Trigonal Ti3S2Se3Te from first principles

Ti3S2Se3Te was modelled from Hf3S2Se3Te (P3m1; itself made from HfSe2 by substitution) by replacing Hf by Ti.

Method
Our DFT code relaxed the cell in rVV10, with our DFT code's soft PAW datasets, plane waves to 420 eV, Gaussian smearing of 0.1 eV. That geometry also served for the hybrid HSE06 (our DFT code) and the hybrid HSE12s+SOC (our DFT code).

Computing times, on virtual CPUs of a shared AMD EPYC server
Method | k-points | One run
rVV10 (our DFT code) | 9×9×2 | 31 s on 1 CPU
r2SCAN+rVV10 (our DFT code) | 9×9×2 | 30 s on 1 CPU
r2SCAN-L (VASP) | 9×9×2 | not given
HSE06 (our DFT code) | 9×9×2 | 68 s on 6 CPUs
HSE12s+SOC (our DFT code) | 9×9×2 | 6.2 min on 16 CPUs
One run is the wall time to compute the 9-atom cell from scratch, at fixed geometry with those k-points, plus any analysis of its bands, orbitals and charges, which differs between methods.

The formation energy's elemental references include the S8 molecule. HSE06 tends to make a metal's bands too wide and its moments too large, so a GGA is often nearer to measurement. HSE12s+SOC tends to make a metal's bands too wide and its moments too large, so a GGA is often nearer to measurement. HSE12s is a refit of the screened hybrid HSE06, with more exact exchange of half the range. The density of states is a broadened average over interpolated bands, and can be 20% or more from the value at the Fermi level itself. The geometry comes from the rVV10 functional, which tends to make lattice constants too large, by up to about 3%.

Structure
The crystal is trigonal, P3m1 (No. 156), with a = 3.560 Å, c = 18.360 Å. Its sites are S 1c (2/3, 1/3, 0.2515), 1c (2/3, 1/3, 0.9307); Se 1b (1/3, 2/3, 0.0907), 1c (2/3, 1/3, 0.5744), 1b (1/3, 2/3, 0.4111); Te 1b (1/3, 2/3, 0.7596); Ti 1a (0, 0, 0.0032), 1a (0, 0, 0.3233), 1a (0, 0, 0.6554).

Properties
Property | Method and value
Formation energy (eV/atom) | rVV10 gives −1.130
Volume per atom (Å³) | rVV10 gives 22.39
Bulk modulus (GPa) | rVV10 gives 38
Density of states at E_F (states/eV per atom) | rVV10 gives 0.38, HSE06 gives 0.22, HSE12s+SOC gives 0.22
Shear modulus (GPa) | rVV10 gives 22

It has no band gap in rVV10, and the states at the Fermi level are mainly Ti d. It has none in HSE06 or HSE12s+SOC either. Local-orbital LDA in the program SIESTA disagrees on the volume per atom, giving 20.25 Å³.

Stability
At 0 K, rVV10 finds no imaginary vibration at the zone centre.